Crystal record: RhNi5Cu2Al8 (Cmmm)

This crystal was derived from IrNi5Cu2Al8 (Cmmm; itself made from NiAl by substitution) by replacing Ir by Rh.

The geometry is from PBEsol (VASP, 500 eV cutoff) under symmetry constraints. Values from the machine-learned potential PET-OMat-S follow a separate relaxation.

Computing times, on virtual CPUs of a shared server
Method | k-points | One run
PBEsol (VASP) | 7×7×4 | 1.8 min on 6 CPUs
SCAN (VASP) | 7×7×4 | 9 min on 8 CPUs
PET-OMat-S | n/a | under 1 s on 1 CPU
One run is the wall time to compute the 16-atom cell from scratch, at fixed geometry with those k-points, plus any analysis of its bands, orbitals and charges, which differs between methods.

The density of states is a broadened average over interpolated bands, and can be 20% or more from the value at the Fermi level itself. The properties listed below are for a state with no moment on Ni.

Formation energy (eV/atom): PBEsol gives −0.614, PET-OMat-S gives −0.593
Volume per atom (Å³): PBEsol gives 12.21, PET-OMat-S gives 12.51
Bulk modulus (GPa): PET-OMat-S gives 151
Density of states within 0.4 eV of E_F (states/eV per atom): PBEsol gives 0.36

It has no band gap in PBEsol.

At 0 K, PET-OMat-S finds no imaginary vibration in a supercell of 64 atoms.

The crystal is orthorhombic (Cmmm). Its primitive cell in extended XYZ format, in Å:
16
Lattice="-5.0258 0.0077 0 1.667 -4.7413 0 0 0 8.2062" pbc="T T T"
Al -2.5 -3.524 2.025
Al -0.858 -1.21 2.025
Al -2.513 0.004 4.103
Al 0.834 -2.371 4.103
Al -0.858 -1.21 6.182
Al -2.5 -3.524 6.182
Al 0.834 -2.371 0
Al -2.513 0.004 0
Ni -1.679 -2.367 0
Ni -3.374 -1.164 2.042
Ni 0.015 -3.569 2.042
Ni 0.015 -3.569 6.164
Ni -3.374 -1.164 6.164
Cu 0 0 0
Cu -1.679 -2.367 4.103
Rh 0 0 4.103